Computed properties of PbHg2ZnS4 (R3m)

The starting structure is that of HgZnS2 (R3m), with 1/2 of the Zn replaced by Pb in one ordered arrangement.

Structure relaxed by HSE06 in the program VASP. Also run on that structure: rev-vdW-DF2+U (VASP; U = 5 eV on Zn d). Relaxed separately: r2SCAN (VASP).

Computing times, on virtual CPUs of a shared Intel Xeon server
Method | k-points | One run
HSE06 (VASP) | 4×4×4 | 9.1 min on 16 CPUs
r2SCAN (VASP) | 7×7×7 | 4.4 min on 4 CPUs
rev-vdW-DF2+U (VASP) | 7×7×7 | 4 min on 1 CPU
TPSS (VASP) | 7×7×7 | 12 min on 2 CPUs
mBEEF (VASP) | 7×7×7 | 8.4 min on 2 CPUs
PBEsol0 (VASP) | 4×4×4 | 6.5 min on 16 CPUs
One run is the wall time to compute the 8-atom cell from scratch, at fixed geometry with those k-points, plus any analysis of its bands, orbitals and charges, which differs between methods. Semilocal runs correct the energies, forces and stresses of HSE06 (VASP) for a coarse k-mesh, and a single run's time leaves them out.

A machine-learned potential finds that this structure, once disturbed, distorts and gains at least 47 meV per atom. Spin-orbit coupling is left out of the properties listed below, though the crystal holds Hg and Pb. The formation energy's elemental references include the S8 molecule. The HSE06 k-mesh is coarse, which can put its gap about 0.05 eV off.

Property | HSE06 | r2SCAN | rev-vdW-DF2+U
Band gap (eV) | 1.34 | 0.77 | 0.39
Formation energy (eV/atom) | −0.383 | −0.403 | n/a
Volume per atom (Å³) | 26.42 | 26.27 | n/a
Harmonic-mean electron mass (m_e) | n/a | 0.162 | n/a

In HSE06 the valence edge is mainly S p and Hg d; the conduction edge is mainly Hg s and S s. The hybrid PBEsol0 in the program VASP disagrees on the band gap, giving 1.91 eV.

At 0 K, the machine-learned potential PET-OMAD-S finds a vibration that is very soft or unstable.

data_PbHg2ZnS4
_symmetry_space_group_name_H-M 'R3m'
_symmetry_Int_Tables_number 160
_cell_length_a 4.114
_cell_length_b 4.114
_cell_length_c 43.248
_cell_angle_alpha 90
_cell_angle_beta 90
_cell_angle_gamma 120
loop_
_atom_site_label
_atom_site_fract_x
_atom_site_fract_y
_atom_site_fract_z
S1 0 0 0.9302
S2 0 0 0.6782
S3 0 0 0.4482
S4 0 0 0.1947
Zn1 0 0 0.2501
Hg1 0 0 0.9907
Hg2 0 0 0.5088
Pb1 0 0 0.7492